Relaxed structures: In2GaSb3

One point defect at a time was put into In2GaSb3: In vacancy (site 2 of 2); Sb vacancy (next to 3 Ga and 1 In). The perfect cell has 24 atoms. Its lattice was held, and the atoms relaxed.

A neutral Sb vacancy (next to 3 Ga and 1 In) in In2GaSb3 (P3m1), 24-atom cell, relaxed in r2SCAN:
{"group": "P3m1", "cell": {"a": 9.073, "c": 11.148}, "sites": [["Ga", "1c", "2/3", "1/3", 0.6744], ["Ga", "3d", 0.155, 0.3099, 0.6583], ["In", "1a", 0, 0, 0.9908], ["In", "1b", "1/3", "2/3", 0.4237], ["In", "3d", 0.0059, 0.5029, 0.9999], ["In", "3d", 0.3444, 0.1722, 0.3234], ["Sb", "1a", 0, 0, 0.2482], ["Sb", "1c", "2/3", "1/3", 0.915], ["Sb", "3d", 0.0292, 0.5146, 0.256], ["Sb", "3d", 0.168, 0.3361, 0.8972], ["Sb", "3d", 0.3399, 0.17, 0.583]]}

A neutral Sb vacancy (next to 3 Ga and 1 In) in In2GaSb3 (P3m1), 24-atom cell, relaxed in PBEsol:
{"group": "P3m1", "cell": {"a": 9.03, "c": 11.081}, "sites": [["Ga", "1b", "1/3", "2/3", 0.6746], ["Ga", "3d", 0.3492, 0.1746, 0.6529], ["In", "1a", 0, 0, 0.4444], ["In", "1c", "2/3", "1/3", 0.9909], ["In", "3d", 0.0143, 0.5071, 0.3222], ["In", "3d", 0.1625, 0.3249, 0.0006], ["Sb", "1b", "1/3", "2/3", 0.9174], ["Sb", "1c", "2/3", "1/3", 0.2488], ["Sb", "3d", 0.0077, 0.5038, 0.582], ["Sb", "3d", 0.1474, 0.2948, 0.2576], ["Sb", "3d", 0.3309, 0.1655, 0.8946]]}
